Relaxed structures: RuCoSi4

Hydrostatic pressure was applied to RuCoSi4. The atoms and the lattice relaxed at each pressure.

RuCoSi4 (P4/mmm), unstable to distortion according to a learned potential, relaxed in PBE:
{"group": "P4/mmm", "cell": {"a": 3.76, "c": 5.911}, "sites": [["Co", "1a", 0, 0, 0], ["Ru", "1d", 0.5, 0.5, 0.5], ["Si", "4i", 0, 0.5, 0.2267]]}

RuCoSi4 (P4/mmm), at 4 GPa, relaxed in PBE:
{"group": "P4/mmm", "cell": {"a": 3.724, "c": 5.89}, "sites": [["Co", "1a", 0, 0, 0], ["Ru", "1d", 0.5, 0.5, 0.5], ["Si", "4i", 0, 0.5, 0.2266]]}

RuCoSi4 (P4/mmm), at 8 GPa, relaxed in PBE:
{"group": "P4/mmm", "cell": {"a": 3.694, "c": 5.869}, "sites": [["Co", "1a", 0, 0, 0], ["Ru", "1d", 0.5, 0.5, 0.5], ["Si", "4i", 0, 0.5, 0.2265]]}

RuCoSi4 (P4/mmm), at 16 GPa, relaxed in PBE:
{"group": "P4/mmm", "cell": {"a": 3.643, "c": 5.829}, "sites": [["Co", "1a", 0, 0, 0], ["Ru", "1d", 0.5, 0.5, 0.5], ["Si", "4i", 0, 0.5, 0.2264]]}
